Relaxed structures: AlN

In AlN, a fraction x of the Al atoms was replaced by Ga. Every composition used one cell of 12 atoms with 6 of these sites, and the atoms and the lattice relaxed.

Al2GaN3 (Cmc21), relaxed in PBEsol:
{"group": "Cmc2_1", "cell": {"a": 9.403, "b": 5.427, "c": 5.062}, "sites": [["Al", "8b", 0.1677, 0.1658, 0.5001], ["Ga", "4a", 0, 0.3312, 0.0008], ["N", "4a", 0, 0.3258, 0.3876], ["N", "8b", 0.1706, 0.1626, 0.8756]]}
